MgGa2SiSb4 (I-42m)

MgGa2SiSb4 was modelled from MgGa2SiAs4 (I-42m) by replacing As by Sb.

Method
We optimised the atoms and lattice with plane-wave r2SCAN in our DFT code, keeping the symmetry. We then ran the hybrid HSE06 (VASP) on the result. For comparison we relaxed it with PBEsol (our DFT code) and the machine-learned potential PET-OMat-S+D3(BJ).

Computing times, on virtual CPUs of a shared AMD EPYC server
Method | k-points | One run
r2SCAN (our DFT code) | 6×6×6 | 71 s on 1 CPU
PBEsol (our DFT code) | 6×6×6 | 49 s on 1 CPU
r2SCAN+D3(BJ)-ATM (our DFT code) | 6×6×6 | 36 s on 1 CPU
MGGAC (VASP) | 6×6×6 | not given
HSE06 (VASP) | 3×3×3 | not given
DD-r2SCANH (VASP) | 3×3×3 | not given
PET-OMat-S+D3(BJ) | n/a | under 1 s on 1 CPU
One run is the wall time to compute the 8-atom cell from scratch, at fixed geometry with those k-points, plus any analysis of its bands, orbitals and charges, which differs between methods. One run of DD-r2SCANH (VASP) leaves out the run for its permittivity.

Spin-orbit coupling is left out of the properties listed below, though the crystal holds Sb.

Structure
The crystal is tetragonal (I-42m). Its primitive cell in fractional coordinates:
a, b, c = 7.51, 7.51, 7.51 Å; α, β, γ = 130.91°, 130.91°, 71.95°
Mg 0 0 0
Si 0.5 0.5 0
Ga 0.25 0.75 0.5
Ga 0.75 0.25 0.5
Sb 0.1371 0.6109 0
Sb 0.3891 0.3891 0.5262
Sb 0.6109 0.1371 0
Sb 0.8629 0.8629 0.4738

Mg has 4 Sb at 2.78 Å; Ga has 4 Sb at 2.67 Å; Si has 4 Sb at 2.59 Å.

Stability
At 0 K, r2SCAN finds no imaginary vibration at the zone centre.

Properties
Property | Method and value
Band gap (eV) | r2SCAN gives 0.57, HSE06 gives 0.87, PBEsol gives 0.22
Formation energy (eV/atom) | r2SCAN gives −0.165, PBEsol gives −0.060, PET-OMat-S+D3(BJ) gives −0.013
Volume per atom (Å³) | r2SCAN gives 29.57, PBEsol gives 29.25, PET-OMat-S+D3(BJ) gives 29.30
Bulk modulus (GPa) | PBEsol gives 49, PET-OMat-S+D3(BJ) gives 48
Harmonic-mean hole mass (m_e) | r2SCAN gives 0.11
Shear modulus (GPa) | PBEsol gives 25, PET-OMat-S+D3(BJ) gives 25

In r2SCAN the gap is direct; the valence edge is mainly Sb p; the conduction edge is mainly Ga s and Sb s. MGGAC in the program VASP disagrees on the band gap, giving 1.26 eV.